Ta5W5N12 (P321)

Ta5W5N12 was built from Ta5V5N12 (P321; itself made from Ta5N6 by substitution) by replacing V by W.

How was it computed?
PBEsol: plane-wave DFT, gave the structure
MACE-MPA-0: machine-learned potential, relaxed for itself

Computing times, on virtual CPUs of a shared Intel Xeon (Granite Rapids) server
Method | k-points | One run
PBEsol | 7×7×3 | 3.1 min on 1 CPU
r2SCAN+rVV10 | 7×7×3 | 93 s on 1 CPU
MACE-MPA-0 | n/a | under 1 s on 1 CPU
One run is the wall time to compute the 22-atom cell from scratch, at fixed geometry with those k-points, plus any analysis of its bands, orbitals and charges, which differs between methods.

The density of states is a broadened average over interpolated bands, and can be 20% or more from the value at the Fermi level itself.

Where are the atoms?
The crystal is trigonal (P321). Its primitive cell in extended XYZ format, in Å:
22
Lattice="5.0482 0 0 -2.5241 4.3718 0 0 0 10.5651" pbc="T T T"
N 0.845 1.435 1.331
N 3.383 0.014 1.331
N 3.344 2.923 1.331
N 4.176 1.473 6.561
N 0.859 4.358 9.234
N 1.685 2.88 6.561
N 1.712 0.019 6.561
N 1.652 2.899 4.004
N -0.84 1.492 4.004
N -1.679 2.937 9.234
N -0.812 4.353 4.004
N 0.82 1.449 9.234
W 3.399 0 5.283
W -1.7 2.944 5.283
W 0.825 1.428 5.283
W 0 2.915 2.555
W 2.524 1.457 8.01
Ta 1.693 2.933 0
Ta -0.831 1.439 0
Ta 1.662 0 0
Ta 2.524 1.457 2.6
Ta 0 2.915 7.965

What does the calculation predict?
Formation energy (eV/atom): PBEsol gives −0.822, MACE-MPA-0 gives −0.738
Volume per atom (Å³): PBEsol gives 10.60, MACE-MPA-0 gives 10.78
Bulk modulus (GPa): MACE-MPA-0 gives 253
Density of states within 0.4 eV of E_F (states/eV per atom): PBEsol gives 0.36

It has no band gap in PBEsol, and the states at the Fermi level are mainly W d, Ta d and N p.

What is known of its stability?
At 0 K, MACE-MPA-0 finds no imaginary vibration at the zone centre.